Relaxed structures: MgPb3

In MgPb3, every Pb atom was replaced by Zr, Pd or Ag. Each began in the structure of MgPb3, and the atoms and the lattice relaxed within its symmetry.

MgPb3 (Pm-3m), relaxed in PBEsol (GPAW):
{"group": "Pm-3m", "cell": {"a": 4.807}, "sites": [["Mg", "1a", 0, 0, 0], ["Pb", "3c", 0, 0.5, 0.5]]}

MgZr3 (Pm-3m), relaxed in PBEsol (GPAW):
{"group": "Pm-3m", "cell": {"a": 4.413}, "sites": [["Mg", "1a", 0, 0, 0], ["Zr", "3c", 0, 0.5, 0.5]]}

MgPd3 (Pm-3m), held on the lattice of MgPb3, relaxed in PBEsol (GPAW):
{"group": "Pm-3m", "cell": {"a": 4.807}, "sites": [["Mg", "1a", 0, 0, 0], ["Pd", "3c", 0, 0.5, 0.5]]}
